Monoclinic CrFeNi4O8 from first principles

The starting structure is that of Co4CrSbO8 (C2/m), with Co replaced by Ni, Cr replaced by Fe, and Sb replaced by Cr.

VASP relaxed the atoms and the lattice in PBE+U, with PBE PAW potentials (O, Cr_pv, Fe_pv, Ni_pv), a 520 eV cutoff, Gaussian smearing of 0.05 eV, U = 3.7 eV on Cr d, U = 5.3 eV on Fe d, U = 6.2 eV on Ni d and 5×5×5 k-points along the computed cell's own vectors. r2SCAN was run once at that geometry, with no U, from the same starting spins. Its potential for Cr has the 3p shell in the core. The spins are collinear and spin–orbit coupling is left out, so no moment has an orbital part. An atom's moment is the part within a sphere round it, so the atoms' moments needn't add up to the cell's. In a test, such moments on V to Ni lay typically 0.2 to 0.4 μB from measured ordered moments. In a test, a search of spin orders like the one below ended with antiparallel spins for three in four known antiferromagnets, and with parallel ones for seven in eight ferromagnets.

Computing times, on virtual CPUs of a shared server
Method | k-points | Work | Runs | Total CPU time
PBE+U (VASP) | 5×5×5 | 1 cell of 14 atoms, relaxed | 36 | 38 h
r2SCAN (VASP) | 5×5×5 | 1 cell of 14 atoms, fixed geometry | 1 | 70 min
A total includes any relaxation, mostly from another method's geometry, and further runs for band edges, spin states, other properties or references, whose cells and meshes can differ.

In a metal, r2SCAN tends to overstate moments. The PBE+U formation energy is against the pure elements, each relaxed by the same method but with no U on Cr, Fe or Ni. It includes the fitted corrections of Wang et al. (2021) that the Materials Project uses: −0.687 eV for each O, −1.999 eV for each Cr, −2.256 eV for each Fe and −2.541 eV for each Ni. In a test on known compounds, such values lay typically 0.05 eV per atom from measured enthalpies, and over 0.18 in one case of ten. It doesn't show whether the crystal is stable against other compounds.

Net spin moment of the 14-atom cell: PBE+U gives 6.00 μB, r2SCAN gives 6.00 μB
Formation energy: PBE+U gives −1.421 eV/atom
Volume: PBE+U gives 10.56 Å³ per atom

In PBE+U the state given has antiparallel spins that don't cancel, and no gap or one of under 0.1 eV. Its spins started with sizes of 4 μB on Cr, 5 μB on Fe and 3 μB on Ni. The crystal was first relaxed from a start with parallel spins, and two other patterns of signs were then tried at that geometry. The lower lay 170 meV per atom of Cr, Fe or Ni below the first state, so it was relaxed in its turn and is the one given. The first had parallel spins, with a net moment of 18.00 μB for this cell. An order that wasn't tried may lie lower. The relaxation kept the symmetry of the atoms and their starting spins. Any distortions of under 0.02 Å were then averaged out.

The crystal is monoclinic, C2/m (No. 12), with a = 10.281 Å, b = 5.875 Å, c = 5.967 Å, β = 124.9°. These and the sites are of the conventional cell, and the computed one has 14 atoms.

Element | Site | Position | Spin moment in PBE+U (μB) | Spin moment in r2SCAN (μB)
O | 4i | 0.2385, 0, 0.7615 | −0.09 | 0.00
O | 4i | 0.2318, 0, 0.2139 | −0.15 | −0.09
O | 8j | 0.0044, 0.2300, 0.7583 | 0.00 | 0.02
Cr | 2a | 0, 0, 0 | 2.70 | 2.63
Fe | 2c | 0, 0, 1/2 | 4.24 | 4.01
Ni | 4i | 0.3702, 0, 0.6203 | −1.82 | −1.71
Ni | 4e | 1/4, 1/4, 0 | 1.59 | 1.39